Relaxed structures: RhAl5

A uniaxial stress strained RhAl5 along [010]. Positive strain is tensile. Indices refer to the conventional cell of the ordered crystal (Amm2). On the hexagonal axes of the simpler crystal in which Al and Rh aren't told apart, [010] is of the type <11-20>. The atoms and the rest of the lattice relaxed, so that the only stress is the imposed one.

RhAl5 (Amm2), -1.5% uniaxial strain along [010], relaxed in PBEsol (GPAW):
{"group": "Amm2", "cell": {"a": 4.445, "b": 2.918, "c": 13.873}, "sites": [["Al", "2a", 0, 0, 0.112], ["Al", "2a", 0, 0, 0.4475], ["Al", "2a", 0, 0, 0.7743], ["Al", "2b", 0.5, 0, 0.5633], ["Al", "2b", 0.5, 0, 0.8833], ["Rh", "2b", 0.5, 0, 0.2197]]}

RhAl5 (Amm2), +1.5% uniaxial strain along [010], relaxed in PBEsol (GPAW):
{"group": "Amm2", "cell": {"a": 4.42, "b": 3.007, "c": 13.751}, "sites": [["Al", "2a", 0, 0, 0.2264], ["Al", "2a", 0, 0, 0.5533], ["Al", "2a", 0, 0, 0.8888], ["Al", "2b", 0.5, 0, 0.1158], ["Al", "2b", 0.5, 0, 0.4353], ["Rh", "2b", 0.5, 0, 0.7805]]}

RhAl5 (Amm2), +3% uniaxial strain along [010], relaxed in PBEsol (GPAW):
{"group": "Amm2", "cell": {"a": 4.406, "b": 3.052, "c": 13.702}, "sites": [["Al", "2a", 0, 0, 0.2269], ["Al", "2a", 0, 0, 0.5538], ["Al", "2a", 0, 0, 0.8892], ["Al", "2b", 0.5, 0, 0.1152], ["Al", "2b", 0.5, 0, 0.4344], ["Rh", "2b", 0.5, 0, 0.7805]]}

RhAl5 (Amm2), +3% uniaxial strain along [010], other dimensions held, relaxed in PBEsol (GPAW):
{"group": "Amm2", "cell": {"a": 4.431, "b": 3.052, "c": 13.805}, "sites": [["Al", "2a", 0, 0, 0.2267], ["Al", "2a", 0, 0, 0.5533], ["Al", "2a", 0, 0, 0.8887], ["Al", "2b", 0.5, 0, 0.1159], ["Al", "2b", 0.5, 0, 0.4344], ["Rh", "2b", 0.5, 0, 0.7809]]}
